Relaxed structures: Rh2Cu3Al5

Films of Rh2Cu3Al5 with (010) faces were cut to different thicknesses. Each has the bulk's composition, and bare surfaces. Indices refer to the conventional cell of the ordered crystal (Cm). The in-plane lattice was held at the bulk's, and all atoms relaxed.

The (010) surface of Rh2Cu3Al5 (Cm), 4.1 Å film, relaxed in PBE:
20
Lattice="10.4443 -0.0005 0 -0.1838 6.8167 0 0 0 15.0381" pbc="T T F"
Cu 7.818 3.194 6.263
Cu 6.213 0.996 6.417
Al 10.283 3.548 6.392
Rh 2.343 3.559 6.401
Cu 4.089 5.79 6.365
Al 3.69 1.407 6.467
Al 8.829 0.898 6.639
Al 1.5 5.938 6.586
Rh 5.186 3.39 6.829
Al 6.573 5.362 6.997
Al 1.443 1.954 8.041
Rh -0.128 6.798 8.209
Al 3.515 4.306 8.399
Al 6.814 2.53 8.452
Al 5.153 0.139 8.646
Rh 7.657 0.151 8.637
Cu 0.899 4.405 8.621
Al 8.82 4.815 8.571
Cu 9.403 2.381 8.673
Cu 2.504 6.603 8.775

The (010) surface of Rh2Cu3Al5 (Cm), 6.1 Å film, relaxed in PBE:
30
Lattice="10.4443 -0.0005 0 -0.1838 6.8167 0 0 0 17.0762" pbc="T T F"
Cu 6.201 1.057 6.424
Al -0.016 3.195 6.385
Al 9.081 0.72 6.547
Al 3.607 1.492 6.48
Cu 7.877 3.112 6.515
Rh 5.203 3.454 6.536
Cu 3.954 5.831 6.492
Al 1.188 5.966 6.525
Rh 2.378 3.665 6.588
Al 6.626 5.402 6.704
Rh 0.104 0.117 8.538
Al 5.169 0.056 8.538
Rh 7.646 0.166 8.538
Al 1.627 2.147 8.538
Cu 9.249 2.42 8.538
Al 6.391 2.673 8.538
Al 3.893 4.054 8.538
Cu 0.796 4.473 8.538
Al 8.786 4.857 8.538
Cu 2.567 6.676 8.538
Al 6.626 5.402 10.372
Al 9.081 0.72 10.529
Rh 5.203 3.454 10.54
Rh 2.378 3.665 10.488
Al 3.607 1.492 10.596
Cu 7.877 3.112 10.561
Cu 3.954 5.831 10.584
Al 1.188 5.966 10.551
Cu 6.201 1.057 10.653
Al -0.016 3.195 10.691

The (010) surface of Rh2Cu3Al5 (Cm), 8.2 Å film, relaxed in PBE:
40
Lattice="10.4443 -0.0005 0 -0.1838 6.8167 0 0 0 19.1143" pbc="T T F"
Cu 6.244 1.083 6.426
Al 9.008 0.783 6.49
Al 3.625 1.458 6.523
Al -0.012 3.139 6.472
Cu 7.872 3.128 6.535
Cu 3.941 5.794 6.488
Al 1.223 5.905 6.49
Rh 5.179 3.441 6.572
Rh 2.393 3.638 6.616
Al 6.595 5.388 6.705
Rh 0.095 0.135 8.368
Al 5.189 0.009 8.508
Rh 7.658 0.122 8.511
Al 8.823 4.856 8.453
Cu 2.562 6.673 8.528
Al 1.606 2.126 8.552
Cu 9.171 2.39 8.625
Al 6.391 2.724 8.572
Al 3.874 4.016 8.597
Cu 0.908 4.537 8.602
Al 9.188 0.607 10.517
Cu 6.222 1.129 10.513
Cu 3.857 5.799 10.49
Al 1.077 6.133 10.542
Cu 7.876 3.265 10.587
Al 10.319 3.417 10.606
Rh 2.344 3.531 10.603
Al 6.736 5.535 10.562
Al 3.693 1.448 10.662
Rh 5.226 3.543 10.746
Al 1.465 1.98 12.409
Rh 0.049 0.033 12.542
Rh 7.707 0.229 12.498
Cu 9.255 2.386 12.626
Al 6.537 2.496 12.624
Al 3.694 4.192 12.625
Al 8.755 4.866 12.592
Cu 2.558 6.537 12.579
Al 5.118 6.547 12.642
Cu 0.93 4.491 12.688
